Relaxed structures: MgI2

Shear strain was applied to MgI2 between [1-100] and [11-20]. The strain is the decrease of the right angle between them, in hundredths of a radian. Only the atoms relaxed in the strained cells.

MgI2 (P-3m1), relaxed in PBE+D3(BJ)+SOC (SIESTA):
{"group": "P-3m1", "cell": {"a": 4.137, "c": 6.796}, "sites": [["I", "2d", "1/3", "2/3", 0.2494], ["Mg", "1a", 0, 0, 0]]}

MgI2 (P-3m1), +1.12% shear strain between [1-100] and [11-20], relaxed in PBE+D3(BJ) (VASP):
{"group": "P-1", "cell": {"a": 4.101, "b": 4.121, "c": 6.826, "alpha": 90.0, "beta": 90.0, "gamma": 119.52}, "sites": [["I", "2i", 0.3334, 0.6662, 0.7544], ["Mg", "1a", 0, 0, 0]]}

MgI2 (P-3m1), +1.12% shear strain between [1-100] and [11-20], relaxed in PBE+D3(BJ)+SOC (SIESTA):
{"group": "P-1", "cell": {"a": 4.117, "b": 4.137, "c": 6.795, "alpha": 90.0, "beta": 90.0, "gamma": 119.52}, "sites": [["I", "2i", 0.3334, 0.6662, 0.7505], ["Mg", "1a", 0, 0, 0]]}

MgI2 (P-3m1), +2.25% shear strain between [1-100] and [11-20], relaxed in PBE+D3(BJ) (VASP):
{"group": "P-1", "cell": {"a": 4.081, "b": 4.121, "c": 6.826, "alpha": 90.0, "beta": 90.0, "gamma": 119.03}, "sites": [["I", "2i", 0.3334, 0.6658, 0.7544], ["Mg", "1a", 0, 0, 0]]}

MgI2 (P-3m1), +2.25% shear strain between [1-100] and [11-20], relaxed in LDA (GPAW):
{"group": "P-1", "cell": {"a": 4.038, "b": 4.078, "c": 6.686, "alpha": 90.0, "beta": 90.0, "gamma": 119.03}, "sites": [["I", "2i", 0.3334, 0.6655, 0.7521], ["Mg", "1a", 0, 0, 0]]}

MgI2 (P-3m1), +2.25% shear strain between [1-100] and [11-20], relaxed in PBE+D3(BJ)+SOC (SIESTA):
{"group": "P-1", "cell": {"a": 4.097, "b": 4.137, "c": 6.795, "alpha": 90.0, "beta": 90.0, "gamma": 119.03}, "sites": [["I", "2i", 0.3336, 0.6659, 0.7505], ["Mg", "1a", 0, 0, 0]]}

MgI2 (P-3m1), +3.38% shear strain between [1-100] and [11-20], relaxed in PBE+D3(BJ) (VASP):
{"group": "P-1", "cell": {"a": 4.061, "b": 4.122, "c": 6.826, "alpha": 90.0, "beta": 90.0, "gamma": 118.54}, "sites": [["I", "2i", 0.3336, 0.6654, 0.7544], ["Mg", "1a", 0, 0, 0]]}

MgI2 (P-3m1), +3.38% shear strain between [1-100] and [11-20], relaxed in LDA (GPAW):
{"group": "P-1", "cell": {"a": 4.018, "b": 4.078, "c": 6.686, "alpha": 90.0, "beta": 90.0, "gamma": 118.54}, "sites": [["I", "2i", 0.3336, 0.665, 0.752], ["Mg", "1a", 0, 0, 0]]}

MgI2 (P-3m1), +3.38% shear strain between [1-100] and [11-20], relaxed in PBE+D3(BJ)+SOC (SIESTA):
{"group": "P-1", "cell": {"a": 4.077, "b": 4.138, "c": 6.795, "alpha": 90.0, "beta": 90.0, "gamma": 118.54}, "sites": [["I", "2i", 0.3338, 0.6654, 0.7504], ["Mg", "1a", 0, 0, 0]]}
